Relaxed structures: MgCd2Zn5O8

In MgCd2Zn5O8, one Zn atom in 15 (site 2 of 5) was replaced by Fe or Ga. All runs used one cell of 48 atoms, in which the atoms and the lattice relaxed.

Fe substituting for Zn (site 2 of 5) in MgCd2Zn5O8 (P3m1), 1 in 15, spin-polarized, relaxed in PBEsol:
{"group": "P31m", "cell": {"a": 5.717, "c": 21.608}, "sites": [["Cd", "1a", 0, 0, 0.3591], ["Cd", "2b", "1/3", "2/3", 0.3605], ["Cd", "3c", 0, 0.3313, 0.5052], ["Fe", "1a", 0, 0, 0.644], ["Mg", "3c", 0, 0.3334, 0.9986], ["O", "1a", 0, 0, 0.0221], ["O", "1a", 0, 0, 0.257], ["O", "1a", 0, 0, 0.5591], ["O", "1a", 0, 0, 0.7879], ["O", "2b", "1/3", "2/3", 0.0221], ["O", "2b", "1/3", "2/3", 0.2579], ["O", "2b", "1/3", "2/3", 0.5526], ["O", "2b", "1/3", "2/3", 0.7873], ["O", "3c", 0, 0.3245, 0.6702], ["O", "3c", 0, 0.3312, 0.4071], ["O", "3c", 0, 0.3335, 0.1393], ["O", "3c", 0, 0.3336, 0.9058], ["Zn", "1a", 0, 0, 0.1142], ["Zn", "1a", 0, 0, 0.8805], ["Zn", "2b", "1/3", "2/3", 0.1141], ["Zn", "2b", "1/3", "2/3", 0.6407], ["Zn", "2b", "1/3", "2/3", 0.8803], ["Zn", "3c", 0, 0.3335, 0.7634], ["Zn", "3c", 0, 0.3341, 0.2316]]}

Ga substituting for Zn (site 2 of 5) in MgCd2Zn5O8 (P3m1), 1 in 15, relaxed in PBEsol:
{"group": "P31m", "cell": {"a": 5.717, "c": 21.602}, "sites": [["Cd", "1a", 0, 0, 0.3593], ["Cd", "2b", "1/3", "2/3", 0.3603], ["Cd", "3c", 0, 0.3336, 0.5052], ["Ga", "1a", 0, 0, 0.6418], ["Mg", "3c", 0, 0.3336, 0.9987], ["O", "1a", 0, 0, 0.0219], ["O", "1a", 0, 0, 0.2571], ["O", "1a", 0, 0, 0.5572], ["O", "1a", 0, 0, 0.7886], ["O", "2b", "1/3", "2/3", 0.0221], ["O", "2b", "1/3", "2/3", 0.2577], ["O", "2b", "1/3", "2/3", 0.5533], ["O", "2b", "1/3", "2/3", 0.787], ["O", "3c", 0, 0.3163, 0.6702], ["O", "3c", 0, 0.3317, 0.4071], ["O", "3c", 0, 0.3334, 0.1392], ["O", "3c", 0, 0.3341, 0.9058], ["Zn", "1a", 0, 0, 0.1142], ["Zn", "1a", 0, 0, 0.8812], ["Zn", "2b", "1/3", "2/3", 0.1142], ["Zn", "2b", "1/3", "2/3", 0.6412], ["Zn", "2b", "1/3", "2/3", 0.8802], ["Zn", "3c", 0, 0.332, 0.7638], ["Zn", "3c", 0, 0.3338, 0.2317]]}
